Computed properties of Fe3Ni5Pt8 (Amm2)

This crystal was modelled from Fe3Co5Pt8 (Amm2; itself made from CoPt by substitution) by replacing Co by Ni.

How was it computed?
PBEsol: plane-wave DFT, gave the structure
PET-OMat-S: machine-learned potential, relaxed for itself
r2SCAN: meta-GGA DFT, at the PBEsol geometry

Computing times, on virtual CPUs of a shared Intel Xeon (Granite Rapids) server
Method | k-points | One run
PBEsol | 11×6×6 | 3.6 min on 16 CPUs
r2SCAN | 11×6×6 | 4.3 min on 16 CPUs
PET-OMat-S | n/a | under 1 s on 1 CPU
One run is the wall time to compute the 16-atom cell from scratch, at fixed geometry with those k-points, plus any analysis of its bands, orbitals and charges, which differs between methods.

Bulk Fe3Ni5Pt8 was computed with parallel spins. At its relaxed geometry under PBEsol, the lower of two antiparallel starts ends within 15 meV per magnetic atom, so the true order is left open.

Where are the atoms?
The crystal is orthorhombic (Amm2). Its primitive cell in POSCAR format:
Fe3Ni5Pt8
1.0
-2.6818 0 0
0 5.3707 0
0 -2.6854 -14.5157
Fe Ni Pt
3 5 8
Direct
0 0.7514 0.5027
0 0.1238 0.2475
0 0.25 0.5
0 0.9996 0.9992
0 0.4987 0.9974
0 0.6233 0.2467
0 0.8766 0.7533
0 0.3766 0.7533
0.5 0.8107 0.123
0.5 0.3123 0.123
0.5 0.439 0.3738
0.5 0.5629 0.6274
0.5 0.6883 0.8758
0.5 0.9348 0.3738
0.5 0.0645 0.6274
0.5 0.1875 0.8758

What does the calculation predict?
Method | Formation energy (eV/atom) | Spin moment per atom (μB) | Volume per atom (Å³) | Bulk modulus (GPa)
PBEsol | −0.138 | 0.93 | 13.07 | n/a
PET-OMat-S | −0.161 | n/a | 13.19 | 195
r2SCAN | n/a | 1.05 | n/a | n/a

It has no band gap in PBEsol, and the states at the Fermi level are mainly Ni d and Pt d.

What is known of its stability?
At 0 K, PET-OMat-S finds no imaginary vibration at the zone centre.